Relaxed structures: HgGeSe2

In a sheet of HgGeSe2, every Se atom was replaced by S or Te. Each began in the structure of HgGeSe2, and the atoms and the in-plane lattice relaxed within its symmetry.

A sheet of HgGeS2, unstable to distortion according to a learned potential, relaxed in PBEsol (GPAW):
4
Lattice="3.9736 0 0 -1.9868 3.4412 0 0 0 17.5969" pbc="T T F"
S 1.987 1.147 6.53
Ge 0 0 7.567
Hg 0 0 10.239
S 1.987 1.147 11.056

A sheet of HgGeTe2, relaxed in PBEsol (GPAW):
4
Lattice="4.3341 0 0 -2.1671 3.7535 0 0 0 18.1771" pbc="T T F"
Te 2.167 1.251 6.599
Ge 0 0 7.883
Hg 0 0 10.517
Te 2.167 1.251 11.578

A sheet of HgGeS2, held on the lattice of HgGeSe2, relaxed in PBEsol (GPAW):
4
Lattice="4.1103 0 0 -2.0552 3.5596 0 0 0 17.9284" pbc="T T F"
S 2.055 1.187 6.818
Ge 0 0 7.751
Hg 0 0 10.478
S 2.055 1.187 11.121
